Relaxed structures: Zr2Ni

In Zr2Ni, one Zr atom in 16 was replaced by Ti, Hf or Ta. All runs used one cell of 24 atoms, in which the atoms and the lattice relaxed.

Ti substituting for Zr in Zr2Ni (I4/mcm), 1 in 16, relaxed in PBE:
{"group": "Imm2", "cell": {"a": 9.072, "b": 10.435, "c": 9.249}, "sites": [["Ni", "8e", 0.2445, 0.377, 0.2517], ["Ni", "8e", 0.2495, 0.1251, 0.2495], ["Ti", "2b", 0, 0.5, 0.338], ["Zr", "2a", 0, 0, 0.3388], ["Zr", "2a", 0, 0, 0.6628], ["Zr", "2b", 0, 0.5, 0.6571], ["Zr", "4c", 0.1636, 0.5, 0.0004], ["Zr", "4c", 0.1658, 0, 0.9985], ["Zr", "4d", 0, 0.25, 0.8361], ["Zr", "4d", 0, 0.2527, 0.164], ["Zr", "8e", 0.1628, 0.2503, 0.5001]]}

Hf substituting for Zr in Zr2Ni (I4/mcm), 1 in 16, relaxed in PBE:
{"group": "Imm2", "cell": {"a": 9.125, "b": 10.477, "c": 9.251}, "sites": [["Hf", "2b", 0, 0.5, 0.337], ["Ni", "8e", 0.2482, 0.3752, 0.2501], ["Ni", "8e", 0.2497, 0.125, 0.2502], ["Zr", "2a", 0, 0, 0.3377], ["Zr", "2a", 0, 0, 0.6628], ["Zr", "2b", 0, 0.5, 0.6639], ["Zr", "4c", 0.1636, 0.5, 0.0004], ["Zr", "4c", 0.1647, 0, 0.9994], ["Zr", "4d", 0, 0.2496, 0.8366], ["Zr", "4d", 0, 0.2497, 0.1621], ["Zr", "8e", 0.1632, 0.2503, 0.5]]}

Ta substituting for Zr in Zr2Ni (I4/mcm), 1 in 16, relaxed in PBE:
{"group": "Imm2", "cell": {"a": 9.158, "b": 10.412, "c": 9.185}, "sites": [["Ni", "8e", 0.2466, 0.3767, 0.2506], ["Ni", "8e", 0.2498, 0.1251, 0.2502], ["Ta", "2b", 0, 0.5, 0.3381], ["Zr", "2a", 0, 0, 0.3385], ["Zr", "2a", 0, 0, 0.6623], ["Zr", "2b", 0, 0.5, 0.6574], ["Zr", "4c", 0.1627, 0.5, 0.0014], ["Zr", "4c", 0.1659, 0, 0.9992], ["Zr", "4d", 0, 0.25, 0.8362], ["Zr", "4d", 0, 0.2527, 0.1651], ["Zr", "8e", 0.1611, 0.2524, 0.4992]]}
